Relaxed structures: Cd2Hg4Se3S3

In Cd2Hg4Se3S3, every Hg atom was replaced by Be, Mg, Zn or Pb. Each began in the structure of Cd2Hg4Se3S3, and the atoms and the lattice relaxed within its symmetry.

Cd2Be4Se3S3 (P1), relaxed in PBEsol (GPAW):
12
Lattice="-3.2267 -0.0571 5.6363 -3.2708 -0.0489 -5.6634 2.0641 -6.0071 0.0134" pbc="T T T"
Be -2.225 -3.001 -4.794
Se -0.998 -3.839 -3.116
Be -3.296 -0.097 -2.999
Se -2.081 -0.609 -1.216
Cd -2.284 -3.167 -0.986
S -4.646 -3.936 -0.919
S -5.677 -0.93 0.842
Cd -3.297 -0.181 1.049
Se -1.021 -3.623 1.223
Be -2.158 -2.992 2.999
S -2.011 -0.845 3.102
Be -1.129 -6.036 4.709

Cd2Mg4Se3S3 (P1), relaxed in PBEsol (GPAW):
12
Lattice="-3.5753 -0.0016 6.1894 -3.5747 0.0014 -6.1909 2.3813 -6.7409 0.0021" pbc="T T T"
Mg -2.341 -3.316 -5.245
Se -1.166 -4.249 -3.179
Mg -3.623 -0.07 -3.191
Cd -2.44 -3.41 -1.052
Se -2.366 -0.795 -1.071
S -4.818 -4.248 -1.031
S -6.008 -0.868 1
Se -1.172 -4.178 1.104
Cd -3.61 -0.057 1.125
Mg -2.364 -3.322 3.194
S -2.366 -0.869 3.18
Mg -1.12 -6.706 5.168

Cd2Zn4Se3S3 (P1), relaxed in PBEsol (GPAW):
12
Lattice="-3.4464 -0.0192 5.9884 -3.4673 -0.0146 -6.0022 2.2708 -6.466 0.0071" pbc="T T T"
Zn -2.304 -3.201 -5.084
Se -1.098 -4.093 -3.165
Zn -3.506 -0.076 -3.127
Se -2.269 -0.715 -1.125
S -4.747 -4.131 -0.99
Cd -2.38 -3.308 -1.042
S -5.884 -0.888 0.939
Se -1.122 -3.961 1.142
Cd -3.494 -0.095 1.108
Zn -2.286 -3.201 3.129
S -2.229 -0.86 3.157
Zn -1.122 -6.46 5.006

Cd2Pb4Se3S3 (P1), relaxed in PBEsol (GPAW):
12
Lattice="-6.0805 -0.5906 6.9159 -2.9222 1.0285 -5.1482 3.4859 -6.1801 0.3066" pbc="T T T"
Pb -3.951 0.273 -2.496
Se -0.376 -2.969 -1.749
Cd -2.73 -3.139 -0.196
Se -2.631 -0.344 0.058
Pb 1.307 -3.499 0.755
S -5.126 -2.846 0.973
Cd -4.893 -0.317 1.749
Se -1.29 -3.728 2.117
S -7.377 -0.194 2.822
Pb -3.715 -3.531 3.738
S -3.558 -0.566 4.002
Pb -5.95 -0.667 5.585

Cd2Pb4Se3S3 (P1), held on the lattice of Cd2Hg4Se3S3, relaxed in r2SCAN (VASP):
12
Lattice="-3.7025 0.0028 6.4109 -3.6988 0.0016 -6.4107 2.4692 -6.9852 -0.0008" pbc="T T T"
S -2.679 -1.08 -4.388
Cd -1.773 -2.722 -2.521
Pb -1.972 -6.44 -2.061
Se -2.938 -1.715 -0.417
Pb -5.553 -2.991 -0.053
Pb 1.844 -6.699 -0.042
Se -0.835 -5.172 0.363
Pb -1.831 -3.067 2.203
Se -4.374 -4.534 2.342
Cd -1.824 -6.574 2.468
S -3.145 -1.337 4.233
S -0.83 -4.863 4.279

Cd2Pb4Se3S3 (P1), held on the lattice of Cd2Hg4Se3S3, relaxed in PBEsol (GPAW):
12
Lattice="-3.6711 0 6.3591 -3.6678 0.0001 -6.3591 2.4444 -6.9264 0" pbc="T T T"
S -2.689 -1.061 -4.312
Cd -1.742 -2.712 -2.511
Pb -1.946 -6.416 -2.06
Se -2.907 -1.707 -0.427
Pb -5.524 -2.974 -0.06
Pb 1.821 -6.633 -0.03
Se -0.811 -5.148 0.374
Pb -1.798 -3.025 2.181
Se -4.332 -4.509 2.296
Cd -1.839 -6.501 2.472
S -3.111 -1.318 4.175
S -0.842 -4.816 4.262
